Crystal record: Tm2Mn3Sn5 (Cmc21)

The starting structure is that of Y2Rh3Sn5 (Cmc21), with Y replaced by Tm, and Rh replaced by Mn.

VASP relaxed the atoms and the lattice in PBE, with PBE PAW potentials (Mn_pv, Sn_d, Tm_3), a 520 eV cutoff, Gaussian smearing of 0.1 eV and 6×4×6 k-points along the computed cell's own vectors. The spins are collinear and spin–orbit coupling is left out, so no moment has an orbital part. An atom's moment is the part within a sphere round it, so the atoms' moments needn't add up to the cell's. In a test, such moments on V to Ni lay typically 0.2 to 0.4 μB from measured ordered moments. In a test, a search of spin orders like the one below ended with antiparallel spins for three in four known antiferromagnets, and with parallel ones for seven in eight ferromagnets.

Computing times, on virtual CPUs of a shared Intel Xeon server
Method | k-points | Work | Runs | Total CPU time
PBE (VASP) | 6×4×6 | 1 cell of 20 atoms, relaxed | 10 | 39 h
A total includes any relaxation, mostly from another method's geometry, and further runs for band edges, spin states, other properties or references, whose cells and meshes can differ.

The 4f electrons of Tm are frozen in the core, as in Tm³⁺, so no computed moment includes theirs. By Hund's rules the free ion has 7 μB, from spin and orbit together, and a crystal's field can lower that. The PBE formation energy is against the pure elements, each relaxed by the same method, and has no fitted corrections. In a test on known compounds, such values lay typically 0.05 eV per atom from measured enthalpies, and over 0.18 in one case of ten. It doesn't show whether the crystal is stable against other compounds.

Property | Method and value
Net spin moment of the 20-atom cell, without the 4f electrons of Tm | PBE gives 0.00 μB
Formation energy | PBE gives −0.168 eV/atom
Volume | PBE gives 21.71 Å³ per atom

In PBE the state given has antiparallel spins that cancel, and no gap or one of under 0.1 eV. Its spins started with sizes of 4 μB on Mn. The crystal was first relaxed from a start with parallel spins, and two other patterns of signs were then tried at that geometry. The lower lay 42 meV per atom of Mn below the first state, so it was relaxed in its turn and is the one given. The first had parallel spins, with a net moment of 16.06 μB for this cell. An order that wasn't tried may lie lower. The relaxation kept the symmetry of the atoms and their starting spins. Any distortions of under 0.02 Å were then averaged out.

The crystal is orthorhombic (Cmc21). Its 20-atom cell in fractional coordinates:
a, b, c = 4.379, 7.368, 13.633 Å; α, β, γ = 90°, 80.76°, 90°
Mn 0.6084 0.995 0.7831
Mn 0.216 0.2258 0.5679
Mn 0.784 0.7258 0.4321
Mn 0.9492 0.0565 0.1017
Mn 0.3916 0.495 0.2169
Mn 0.0508 0.5565 0.8983
Sn 0.2913 0.5034 0.4175
Sn 0.4017 0.1233 0.1966
Sn 0.9559 0.4355 0.0881
Sn 0.0441 0.9355 0.9119
Sn 0.2909 0.9468 0.4182
Sn 0.7091 0.4468 0.5818
Sn 0.7087 0.0034 0.5825
Sn 0.1157 0.2615 0.7686
Sn 0.8843 0.7615 0.2314
Sn 0.5983 0.6233 0.8034
Tm 0.5221 0.2583 0.9557
Tm 0.8242 0.2259 0.3516
Tm 0.4779 0.7583 0.0443
Tm 0.1758 0.7259 0.6484

Spin moments in μB, without the 4f electrons of Tm, in the same order of atoms:
PBE: 3.32 2.91 −2.91 −2.97 −3.32 2.97 0.05 0.09 0.06 −0.06 0.04 −0.04 −0.05 −0.11 0.11 −0.09 −0.02 0.12 0.02 −0.12